Crystal record: YTlNi2F8 (I422)

The starting structure is that of NaSmCu2F8 (I422), with Cu replaced by Ni, Sm replaced by Y, and Na replaced by Tl.

VASP relaxed the atoms and the lattice in PBE+U, with PBE PAW potentials (F, Ni_pv, Y_sv, Tl_d), a 520 eV cutoff, Gaussian smearing of 0.05 eV, U = 6.2 eV on Ni d and 5×5×5 k-points along the computed cell's own vectors. r2SCAN was run once at that geometry, with no U, from the same starting spins. The spins are collinear and spin–orbit coupling is left out, so no moment has an orbital part. An atom's moment is the part within a sphere round it, so the atoms' moments needn't add up to the cell's. In a test, such moments on V to Ni lay typically 0.2 to 0.4 μB from measured ordered moments. In a test, a search of spin orders like the one below ended with antiparallel spins for three in four known antiferromagnets, and with parallel ones for seven in eight ferromagnets.

Computing times, on virtual CPUs of a shared Intel Xeon server
Method | k-points | Work | Runs | Total CPU time
PBE+U (VASP) | 5×5×5 | 1 cell of 12 atoms, relaxed | 5 | 2.1 h
r2SCAN (VASP) | 5×5×5 | 1 cell of 12 atoms, fixed geometry | 1 | 48 min
A total includes any relaxation, mostly from another method's geometry, and further runs for band edges, spin states, other properties or references, whose cells and meshes can differ.

A machine-learned potential finds that the relaxed structure, once disturbed, distorts and gains about 111 meV per atom or more. The PBE+U formation energy is against the pure elements, each relaxed by the same method but with no U on Ni. It includes the fitted corrections of Wang et al. (2021) that the Materials Project uses: −0.462 eV for each F and −2.541 eV for each Ni. In a test on known compounds, such values lay typically 0.05 eV per atom from measured enthalpies, and over 0.18 in one case of ten. It doesn't show whether the crystal is stable against other compounds.

Property | Method and value
Net spin moment of the 12-atom cell | PBE+U gives 4.00 μB, r2SCAN gives 4.00 μB
Formation energy | PBE+U gives −2.859 eV/atom
Volume | PBE+U gives 15.15 Å³ per atom

In PBE+U the state given has parallel spins, and a gap at the computed k-points. Its spins started with sizes of 3 μB on Ni. The crystal was first relaxed from a start with parallel spins, and two other patterns of signs were then tried at that geometry. The first state is the one given. The nearest other had antiparallel spins that cancel, and lay within 1 meV per atom of Ni of it, above or below. So small a difference leaves the true order open. The relaxation kept the symmetry of the atoms and their starting spins. Any distortions of under 0.02 Å were then averaged out.

The crystal is tetragonal, I422 (No. 97), with a = 5.951 Å, c = 10.271 Å. These and the sites are of the conventional cell, and the computed one has 12 atoms.

Element | Site | Position | Spin moment in PBE+U (μB) | Spin moment in r2SCAN (μB)
F | 16k | 0.1275, 0.2934, 0.1244 | 0.03 | 0.04
Ni | 4d | 0, 1/2, 1/4 | 1.84 | 1.77
Y | 2a | 0, 0, 0 | 0.02 | 0.03
Tl | 2b | 0, 0, 1/2 | 0.00 | 0.00